Relaxed structures: Pt2AuCu9

One point defect at a time was put into Pt2AuCu9: Cu vacancy (site 1 of 4); Pt-on-Cu antisite (site 4 of 4); Cu-on-Au antisite. The perfect cell has 48 atoms. Its lattice was held, and the atoms relaxed.

A neutral Cu vacancy (site 1 of 4) in Pt2AuCu9 (P4/mmm), 48-atom cell, relaxed in r2SCAN:
{"group": "I4/mmm", "cell": {"a": 7.413, "c": 22.116}, "sites": [["Au", "8h", 0.2434, 0.2434, 0.5], ["Cu", "2a", 0, 0, 0], ["Cu", "4c", 0, 0.5, 0], ["Cu", "4e", 0, 0, 0.1667], ["Cu", "4e", 0, 0, 0.333], ["Cu", "8g", 0, 0.5, 0.1677], ["Cu", "16n", 0, 0.2496, 0.25], ["Cu", "16n", 0, 0.2504, 0.4146], ["Cu", "16n", 0, 0.2507, 0.0843], ["Pt", "16m", 0.2498, 0.2498, 0.1671]]}

A neutral Cu vacancy (site 1 of 4) in Pt2AuCu9 (P4/mmm), 48-atom cell, relaxed in PBEsol:
{"group": "I4/mmm", "cell": {"a": 7.376, "c": 22.011}, "sites": [["Au", "8h", 0.2433, 0.2433, 0.5], ["Cu", "2a", 0, 0, 0], ["Cu", "4c", 0, 0.5, 0], ["Cu", "4e", 0, 0, 0.1666], ["Cu", "4e", 0, 0, 0.3329], ["Cu", "8g", 0, 0.5, 0.1676], ["Cu", "16n", 0, 0.2496, 0.25], ["Cu", "16n", 0, 0.2499, 0.4147], ["Cu", "16n", 0, 0.2507, 0.0841], ["Pt", "16m", 0.2497, 0.2497, 0.1671]]}

A neutral Pt-on-Cu antisite (site 4 of 4) in Pt2AuCu9 (P4/mmm), 48-atom cell, relaxed in r2SCAN:
48
Lattice="0 7.4129 0 -7.4129 0 0 3.7065 -3.7065 11.0582" pbc="T T T"
Au -3.706 0.011 0.002
Au -3.706 3.695 0.002
Cu -5.562 -0.028 1.886
Cu -1.851 -0.028 1.886
Cu -3.706 1.853 1.892
Pt 0 1.853 1.867
Cu -5.562 3.734 1.886
Cu -1.851 3.734 1.886
Cu -3.706 5.56 1.886
Cu 0 5.56 1.885
Pt -3.706 0.001 3.705
Cu -5.558 1.853 3.739
Cu -1.854 1.853 3.739
Pt -3.706 3.705 3.705
Cu -5.548 5.56 3.72
Cu -1.864 5.56 3.72
Pt 0 -0.048 3.756
Pt 0 3.755 3.756
Cu -3.706 -1.853 5.532
Cu -5.553 -0.004 5.541
Cu -1.86 -0.004 5.541
Cu -3.706 1.853 5.53
Cu 0 1.853 5.541
Cu -5.553 3.71 5.541
Cu -1.86 3.71 5.541
Cu 0 -1.853 5.568
Cu -1.851 1.853 7.343
Cu 1.851 1.853 7.343
Cu -1.854 -1.853 7.361
Cu 1.854 -1.853 7.361
Pt -3.706 -0.003 7.352
Pt 0 0.003 7.36
Pt -3.706 3.709 7.352
Pt 0 3.703 7.36
Cu -3.706 1.853 9.132
Cu -3.706 -1.853 9.161
Cu 0 -1.853 9.178
Cu -1.843 0.002 9.158
Cu 1.843 0.002 9.158
Cu 0 1.853 9.175
Cu -1.843 3.705 9.158
Cu 1.843 3.705 9.158
Cu -1.864 -1.853 11.032
Cu 1.864 -1.853 11.032
Au -3.706 0.06 10.992
Au -3.706 3.646 10.992
Cu -1.829 1.853 11.051
Cu 1.829 1.853 11.051

A neutral Pt-on-Cu antisite (site 4 of 4) in Pt2AuCu9 (P4/mmm), 48-atom cell, relaxed in PBEsol:
48
Lattice="0 7.3761 0 -7.3761 0 0 3.688 -3.688 11.0054" pbc="T T T"
Au -3.688 0.01 0.001
Au -3.688 3.678 0.001
Cu -5.533 -0.027 1.873
Cu -1.843 -0.027 1.873
Cu -3.688 1.844 1.878
Pt 0 1.844 1.858
Cu -5.533 3.715 1.873
Cu -1.843 3.715 1.873
Cu -3.688 5.532 1.873
Cu 0 5.532 1.872
Pt -3.688 0.001 3.687
Pt 0 -0.047 3.735
Cu -5.53 1.844 3.719
Cu -1.846 1.844 3.719
Pt -3.688 3.687 3.687
Pt 0 3.735 3.735
Cu -5.521 5.532 3.7
Cu -1.855 5.532 3.7
Cu -3.688 -1.844 5.506
Cu 0 -1.844 5.541
Cu -5.525 -0.004 5.515
Cu -1.851 -0.004 5.515
Cu -3.688 1.844 5.504
Cu 0 1.844 5.513
Cu -5.525 3.692 5.515
Cu -1.851 3.692 5.515
Cu -1.844 -1.844 7.327
Cu 1.844 -1.844 7.327
Pt -3.688 -0.003 7.318
Pt 0 0.004 7.325
Cu -1.842 1.844 7.309
Cu 1.842 1.844 7.309
Pt -3.688 3.691 7.318
Pt 0 3.684 7.325
Cu -3.688 -1.844 9.122
Cu 0 -1.844 9.136
Cu -1.834 0.002 9.119
Cu 1.834 0.002 9.119
Cu -3.688 1.844 9.092
Cu 0 1.844 9.134
Cu -1.834 3.686 9.119
Cu 1.834 3.686 9.119
Au -3.688 0.057 10.943
Au -3.688 3.631 10.943
Cu -1.853 -1.844 10.981
Cu 1.853 -1.844 10.981
Cu -1.821 1.844 10.997
Cu 1.821 1.844 10.997

A neutral Cu-on-Au antisite in Pt2AuCu9 (P4/mmm), 48-atom cell, relaxed in r2SCAN:
{"group": "I4/mmm", "cell": {"a": 7.413, "c": 22.116}, "sites": [["Au", "2b", 0, 0, 0.5], ["Au", "4c", 0, 0.5, 0], ["Cu", "2a", 0, 0, 0], ["Cu", "8h", 0.2438, 0.2438, 0], ["Cu", "16m", 0.2497, 0.2497, 0.1669], ["Cu", "16n", 0, 0.245, 0.0833], ["Cu", "16n", 0, 0.25, 0.4152], ["Cu", "16n", 0, 0.2505, 0.25], ["Pt", "4e", 0, 0, 0.1669], ["Pt", "4e", 0, 0, 0.3327], ["Pt", "8g", 0, 0.5, 0.1665]]}

A neutral Cu-on-Au antisite in Pt2AuCu9 (P4/mmm), 48-atom cell, relaxed in PBEsol:
{"group": "I4/mmm", "cell": {"a": 7.376, "c": 22.011}, "sites": [["Au", "2b", 0, 0, 0.5], ["Au", "4c", 0, 0.5, 0], ["Cu", "2a", 0, 0, 0], ["Cu", "8h", 0.2442, 0.2442, 0], ["Cu", "16m", 0.2497, 0.2497, 0.1669], ["Cu", "16n", 0, 0.2452, 0.0833], ["Cu", "16n", 0, 0.2501, 0.4154], ["Cu", "16n", 0, 0.2505, 0.25], ["Pt", "4e", 0, 0, 0.1669], ["Pt", "4e", 0, 0, 0.3328], ["Pt", "8g", 0, 0.5, 0.1665]]}
